Crystal record: LaInPb (I41md)

LaInPb was modelled from LaInBi (I41md; itself made from LaGe2 by substitution) by replacing Bi by Pb.

The geometry is from PBE (420 eV cutoff) under symmetry constraints. Values from the machine-learned potential SevenNet-0 and r2SCAN+rVV10 follow a separate relaxation.

Computing times, on virtual CPUs of a shared Intel Xeon (Granite Rapids) server
Method | k-points | One run
PBE | 9×9×9 | 2.2 min on 1 CPU
r2SCAN+rVV10 | 9×9×9 | 2 min on 2 CPUs
SevenNet-0 | n/a | under 1 s on 1 CPU
One run is the wall time to compute the 6-atom cell from scratch, at fixed geometry with those k-points, plus any analysis of its bands, orbitals and charges, which differs between methods.

A machine-learned potential finds that this structure, once disturbed, distorts and gains at least 72 meV per atom. The density of states is a broadened average over interpolated bands, and can be 20% or more from the value at the Fermi level itself.

Method | Formation energy (eV/atom) | Volume per atom (Å³) | Density of states at E_F (states/eV per atom)
PBE | −0.346 | 32.61 | 0.63
SevenNet-0 | −0.406 | 32.13 | n/a
r2SCAN+rVV10 | −0.509 | 31.34 | 0.56

It has no band gap in PBE.

At 0 K, SevenNet-0 finds it unstable, with imaginary vibration at the zone centre (down to 43i cm⁻¹).

The crystal is tetragonal (I41md). Its primitive cell in fractional coordinates:
a, b, c = 4.551, 4.551, 9.978 Å; α, β, γ = 103.18°, 76.82°, 90°
In 0.8296 0.1704 0.3407
In 0.5796 0.9204 0.8407
La 0.9972 0.5028 0.0057
La 0.2472 0.7528 0.5057
Pb 0.4232 0.0768 0.1536
Pb 0.6732 0.3268 0.6536